Relaxed structures: TlCu4Se3

A uniaxial stress strained TlCu4Se3 along [001]. Positive strain is tensile. Indices refer to the conventional cell of the ordered crystal (P4/mmm). The atoms and the rest of the lattice relaxed, so that the only stress is the imposed one.

TlCu4Se3 (P4/mmm), relaxed in PBEsol (VASP):
{"group": "P4/mmm", "cell": {"a": 3.833, "c": 10.1}, "sites": [["Cu", "4i", 0, 0.5, 0.1624], ["Se", "1c", 0.5, 0.5, 0], ["Se", "2g", 0, 0, 0.3062], ["Tl", "1d", 0.5, 0.5, 0.5]]}

TlCu4Se3 (P4/mmm), relaxed in LDA (CP2K):
{"group": "P4/mmm", "cell": {"a": 3.795, "c": 10.073}, "sites": [["Cu", "4i", 0, 0.5, 0.1617], ["Se", "1c", 0.5, 0.5, 0], ["Se", "2g", 0, 0, 0.3072], ["Tl", "1d", 0.5, 0.5, 0.5]]}

TlCu4Se3 (P4/mmm), -1% uniaxial strain along [001], relaxed in PBEsol (VASP):
{"group": "P4/mmm", "cell": {"a": 3.848, "c": 9.999}, "sites": [["Cu", "4i", 0, 0.5, 0.1627], ["Se", "1c", 0.5, 0.5, 0], ["Se", "2g", 0, 0, 0.3069], ["Tl", "1d", 0.5, 0.5, 0.5]]}

TlCu4Se3 (P4/mmm), -1% uniaxial strain along [001], relaxed in LDA (CP2K):
{"group": "P4/mmm", "cell": {"a": 3.81, "c": 9.973}, "sites": [["Cu", "4i", 0, 0.5, 0.1619], ["Se", "1c", 0.5, 0.5, 0], ["Se", "2g", 0, 0, 0.3078], ["Tl", "1d", 0.5, 0.5, 0.5]]}

TlCu4Se3 (P4/mmm), -2% uniaxial strain along [001], relaxed in PBEsol (VASP):
{"group": "P4/mmm", "cell": {"a": 3.865, "c": 9.898}, "sites": [["Cu", "4i", 0, 0.5, 0.1629], ["Se", "1c", 0.5, 0.5, 0], ["Se", "2g", 0, 0, 0.3073], ["Tl", "1d", 0.5, 0.5, 0.5]]}

TlCu4Se3 (P4/mmm), -2% uniaxial strain along [001], relaxed in LDA (CP2K):
{"group": "P4/mmm", "cell": {"a": 3.827, "c": 9.873}, "sites": [["Cu", "4i", 0, 0.5, 0.1621], ["Se", "1c", 0.5, 0.5, 0], ["Se", "2g", 0, 0, 0.3081], ["Tl", "1d", 0.5, 0.5, 0.5]]}

TlCu4Se3 (P4/mmm), -3% uniaxial strain along [001], relaxed in PBEsol (VASP):
{"group": "P4/mmm", "cell": {"a": 3.883, "c": 9.797}, "sites": [["Cu", "4i", 0, 0.5, 0.163], ["Se", "1c", 0.5, 0.5, 0], ["Se", "2g", 0, 0, 0.3075], ["Tl", "1d", 0.5, 0.5, 0.5]]}

TlCu4Se3 (P4/mmm), -3% uniaxial strain along [001], relaxed in LDA (CP2K):
{"group": "P4/mmm", "cell": {"a": 3.845, "c": 9.772}, "sites": [["Cu", "4i", 0, 0.5, 0.1621], ["Se", "1c", 0.5, 0.5, 0], ["Se", "2g", 0, 0, 0.3082], ["Tl", "1d", 0.5, 0.5, 0.5]]}

TlCu4Se3 (P4/mmm), -3% uniaxial strain along [001], other dimensions held, relaxed in PBEsol (VASP):
{"group": "P4/mmm", "cell": {"a": 3.833, "c": 9.797}, "sites": [["Cu", "4i", 0, 0.5, 0.1639], ["Se", "1c", 0.5, 0.5, 0], ["Se", "2g", 0, 0, 0.3108], ["Tl", "1d", 0.5, 0.5, 0.5]]}

TlCu4Se3 (P4/mmm), -3% uniaxial strain along [001], other dimensions held, relaxed in LDA (CP2K):
{"group": "P4/mmm", "cell": {"a": 3.795, "c": 9.772}, "sites": [["Cu", "4i", 0, 0.5, 0.1633], ["Se", "1c", 0.5, 0.5, 0], ["Se", "2g", 0, 0, 0.3117], ["Tl", "1d", 0.5, 0.5, 0.5]]}
